Gd2NiGa10 (I4/mmm)

The starting structure is that of La2NiGa10 (I4/mmm), with La replaced by Gd.

Method
VASP relaxed the atoms and the lattice in PBE+U, with PBE PAW potentials (Ni_pv, Ga_d, Gd), a 520 eV cutoff, Gaussian smearing of 0.1 eV, U = 6 eV on Gd f and 4×4×4 k-points along the computed cell's own vectors. The spins are collinear and spin–orbit coupling is left out, so no moment has an orbital part. An atom's moment is the part within a sphere round it, so the atoms' moments needn't add up to the cell's. In a test, a search of spin orders like the one below ended with antiparallel spins for three in four known antiferromagnets, and with parallel ones for seven in eight ferromagnets.

Computing times, on virtual CPUs of a shared Intel Xeon server
Method | k-points | Work | Runs | Total CPU time
PBE+U (VASP) | 4×4×4 | 1 cell of 26 atoms, relaxed | 11 | 44 h
A total includes any relaxation, mostly from another method's geometry, and further runs for band edges, spin states, other properties or references, whose cells and meshes can differ.

The PBE+U formation energy is against the pure elements, each relaxed by the same method, and has no fitted corrections. In a test on known compounds, such values lay typically 0.05 eV per atom from measured enthalpies, and over 0.18 in one case of ten. It doesn't show whether the crystal is stable against other compounds.

Results
Net spin moment of the 26-atom cell: PBE+U gives 0.00 μB
Formation energy: PBE+U gives −0.375 eV/atom
Volume: PBE+U gives 18.92 Å³ per atom

In PBE+U the state given has antiparallel spins that cancel, and no gap or one of under 0.1 eV. Its spins started with sizes of 7 μB on Gd. The cell was doubled to hold this order. The crystal was first relaxed from a start with the spin of Gd opposed to those of the 3d metals, and two other patterns of signs were then tried at that geometry. The lower lay 4 meV per atom of Gd below the first state, so it was relaxed in its turn and is the one given. The first had parallel spins, with a net moment of 28.45 μB for this cell. So small a difference leaves the true order open. The relaxation kept the symmetry of the atoms and their starting spins. Any distortions of under 0.02 Å were then averaged out.

Structure
The crystal is tetragonal (I4/mmm). Its 26-atom cell in extended XYZ format, in Å:
26
Lattice="4.3193 4.3193 0 -4.3193 4.3193 0 -2.1597 2.1597 13.1802" pbc="T T T"
Ni 2.16 2.16 0
Ni -2.16 2.16 0
Ga 0 2.16 6.59
Ga 2.16 4.319 6.59
Ga 0 2.16 1.285
Ga 2.16 4.319 1.285
Ga -2.16 8.639 11.895
Ga -4.319 6.479 11.895
Ga -2.16 6.479 10.43
Ga 0 4.319 2.75
Ga -2.16 6.479 8.009
Ga 0 4.319 5.171
Ga 0 6.479 6.59
Ga -2.16 4.319 6.59
Ga 0 6.479 1.285
Ga -2.16 4.319 1.285
Ga -2.16 4.319 11.895
Ga 0 6.479 11.895
Ga -2.16 2.16 10.43
Ga -4.319 4.319 2.75
Ga -2.16 2.16 8.009
Ga -4.319 4.319 5.171
Gd -2.16 6.479 3.676
Gd 0 4.319 9.504
Gd -2.16 2.16 3.676
Gd -4.319 4.319 9.504

Spin moments in μB, in the same order of atoms:
PBE+U: 0.00 0.00 0.00 0.00 0.00 0.00 0.00 0.00 0.00 0.00 0.00 0.00 0.00 0.00 0.00 0.00 0.00 0.00 0.00 0.00 0.00 0.00 6.93 −6.93 −6.93 6.93